Relaxed structures: Ge7C

Films of Ge7C with (11-20) faces were cut to different thicknesses. Each has the bulk's composition, and bare surfaces. The in-plane lattice was held at the bulk's, and all atoms relaxed.

The (11-20) surface of Ge7C (P3m1), 3.8 Å film, relaxed in PBEsol (GPAW):
16
Lattice="12.7165 0 0 0 6.6207 0 0 0 14.9073" pbc="T T F"
Ge 10.074 3.323 6.13
Ge 0.653 5.279 6.107
Ge 6.752 5.34 6.069
Ge 12.254 3.426 7.224
Ge 8.939 5.221 7.157
Ge 2.817 5.364 7.225
C 3.739 3.704 7.439
Ge 5.638 3.653 7.417
Ge 5.638 0.343 7.49
C 3.739 0.393 7.468
Ge 12.254 0.116 7.683
Ge 2.817 2.054 7.682
Ge 8.939 1.91 7.75
Ge 10.074 0.013 8.778
Ge 0.653 1.969 8.801
Ge 6.752 2.029 8.838

The (11-20) surface of Ge7C (P3m1), 5.7 Å film, relaxed in PBEsol (GPAW):
24
Lattice="12.7165 0 0 0 6.6207 0 0 0 16.8146" pbc="T T F"
Ge 9.95 3.052 6.041
Ge 0.59 5.716 6.016
Ge 6.588 5.804 6.067
Ge 5.698 3.647 6.914
Ge 12.204 3.639 6.917
Ge 8.827 5.094 6.961
Ge 2.82 5.309 7.072
C 3.835 3.624 7.627
C 3.689 0.008 8.407
Ge 10.082 0.061 8.407
Ge 2.982 1.937 8.407
Ge 0.542 1.976 8.407
Ge 6.831 1.993 8.407
Ge 9.241 2.469 8.407
Ge 12.52 6.144 8.407
Ge 5.686 6.333 8.407
C 3.835 3.624 9.187
Ge 2.82 5.309 9.742
Ge 5.698 3.647 9.901
Ge 12.204 3.639 9.897
Ge 8.827 5.094 9.854
Ge 6.588 5.804 10.748
Ge 9.95 3.052 10.773
Ge 0.59 5.716 10.799

The (11-20) surface of Ge7C (P3m1), 7.6 Å film, relaxed in PBEsol (GPAW):
32
Lattice="12.7165 0 0 0 6.6207 0 0 0 18.722" pbc="T T F"
Ge 0.696 5.748 5.947
Ge 10.085 3.128 6.047
Ge 6.54 5.66 5.984
Ge 12.343 3.741 6.849
Ge 8.806 5.063 6.763
Ge 5.565 3.627 6.928
Ge 2.789 5.283 7.205
C 3.717 3.584 7.3
Ge 12.402 6.45 8.209
Ge 9.109 2.323 8.278
Ge 5.709 6.425 8.25
Ge 9.924 6.603 8.302
Ge 0.6 2.137 8.432
Ge 6.653 2.069 8.43
C 3.685 6.615 8.416
Ge 3.109 2.164 8.546
Ge 3.109 5.474 10.176
C 3.685 3.304 10.306
Ge 0.6 5.448 10.29
Ge 6.653 5.379 10.292
Ge 9.924 3.293 10.42
Ge 9.109 5.634 10.444
Ge 5.709 3.115 10.472
Ge 12.402 3.14 10.513
C 3.717 0.274 11.422
Ge 2.789 1.973 11.517
Ge 5.565 0.317 11.794
Ge 12.343 0.431 11.873
Ge 8.806 1.753 11.959
Ge 6.54 2.349 12.738
Ge 10.085 6.438 12.674
Ge 0.696 2.438 12.775

The (11-20) surface of Ge7C (P3m1), 9.5 Å film, relaxed in PBEsol (GPAW):
40
Lattice="12.7165 0 0 0 6.6207 0 0 0 20.6293" pbc="T T F"
Ge 10.078 3.163 6.009
Ge 6.489 5.702 6.014
Ge 0.757 5.802 5.985
Ge 8.779 5.088 6.739
Ge 12.36 3.775 6.797
Ge 5.513 3.625 6.854
Ge 2.779 5.279 7.326
C 3.704 3.589 7.361
Ge 9.935 0.014 8.236
Ge 9.09 2.33 8.205
Ge 12.415 6.468 8.22
Ge 0.62 2.138 8.317
Ge 6.64 2.059 8.313
Ge 5.678 6.423 8.298
Ge 3.092 2.175 8.627
C 3.664 6.613 8.595
C 3.673 3.154 10.315
Ge 5.712 3.166 10.315
Ge 12.385 3.216 10.315
Ge 9.918 3.286 10.315
Ge 6.639 5.43 10.315
Ge 0.585 5.483 10.315
Ge 3.128 5.505 10.315
Ge 9.103 5.58 10.315
Ge 3.092 2.175 12.002
C 3.664 6.613 12.034
Ge 0.62 2.138 12.312
Ge 6.64 2.059 12.317
Ge 5.678 6.423 12.331
Ge 9.935 0.014 12.393
Ge 9.09 2.33 12.424
Ge 12.415 6.468 12.41
C 3.704 3.589 13.268
Ge 2.779 5.279 13.304
Ge 5.513 3.625 13.775
Ge 12.36 3.775 13.832
Ge 8.779 5.088 13.891
Ge 10.078 3.163 14.62
Ge 6.489 5.702 14.615
Ge 0.757 5.802 14.644
